Crystal record: TiNi7 (P-6m2)

The starting structure is a calculated one from the Alexandria database (agm005547954).

Our DFT code relaxed the cell in r2SCAN, with our DFT code's soft PAW datasets, plane waves to 500 eV, Gaussian smearing of 0.1 eV. That geometry also served for PBEsol+SOC (VASP). A copy was also relaxed with the hybrid HSE06 (our DFT code) and PBEsol (our DFT code).

Computing times, on virtual CPUs of a shared AMD EPYC server
Method | k-points | One run
r2SCAN (our DFT code) | 8×8×9 | 2.6 min on 1 CPU
PBEsol (our DFT code) | 8×8×9 | 80 s on 1 CPU
PBEsol+SOC (VASP) | 8×8×9 | not given
r2SCAN+rVV10 (VASP) | 8×8×9 | not given
MS-B86bl (VASP) | 8×8×9 | not given
HSE06 (our DFT code) | 7×7×7 | 2.4 min on 12 CPUs
PBEsol+DMFT (w2dynamics) | 12×10×10 | not given
One run is the wall time to compute the 8-atom cell from scratch, at fixed geometry with those k-points, plus any analysis of its bands, orbitals and charges, which differs between methods. DMFT's k-points and times are for primitive cells, which can have fewer atoms, and one run covers its bands and all the iterations of its loop.

r2SCAN tends to overstate a metal's moments. HSE06 tends to make a metal's bands too wide and its moments too large, so a GGA is often nearer to measurement. The density of states is a broadened average over interpolated bands, and can be 20% or more from the value at the Fermi level itself. The spins were started parallel, and another order may lie lower.

The crystal is hexagonal (P-6m2). Its primitive cell in extended XYZ format, in Å:
8
Lattice="4.9945 0 0 -2.4973 4.3254 0 0 0 4.0602" pbc="T T T"
Ti 0 0 0
Ni 0 2.884 2.03
Ni 1.237 2.169 0
Ni -1.237 2.169 0
Ni 0 4.312 0
Ni 3.708 0.743 2.03
Ni 1.286 0.743 2.03
Ni 2.497 2.84 2.03

Property | r2SCAN | HSE06 | PBEsol | PBEsol+SOC
Formation energy (eV/atom) | −0.148 | n/a | −0.201 | n/a
Spin moment per atom (μB) | 0.31 | 0.44 | 0.16 | 0.15
Volume per atom (Å³) | 10.96 | n/a | 10.83 | n/a
Bulk modulus (GPa) | 211 | n/a | 221 | n/a
Density of states at E_F (states/eV per atom) | 1.33 | 0.36 | 1.50 | 1.54
Shear modulus (GPa) | 74 | n/a | 83 | n/a
Debye temperature from elasticity (K) | 441 | n/a | 463 | n/a
Highest phonon at Γ (cm⁻¹) | n/a | n/a | 299 | n/a

It has no band gap in r2SCAN, and the states at the Fermi level are mainly Ni d. It has none in HSE06 either. The force field EAM disagrees on the bulk modulus, giving 153 GPa. Dynamical mean-field theory (PBEsol+DMFT in w2dynamics; U = 8.5 eV and J = 0.93 eV on Ni d; U = 3.7 eV and J = 0.57 eV on Ti d) describes the paramagnet at 600 K. Such results depend on U and J. The paramagnet is a Fermi liquid. It has a mass enhancement of 1.8 and no large unscreened d moment.

At 0 K, PBEsol finds no imaginary vibration at the zone centre.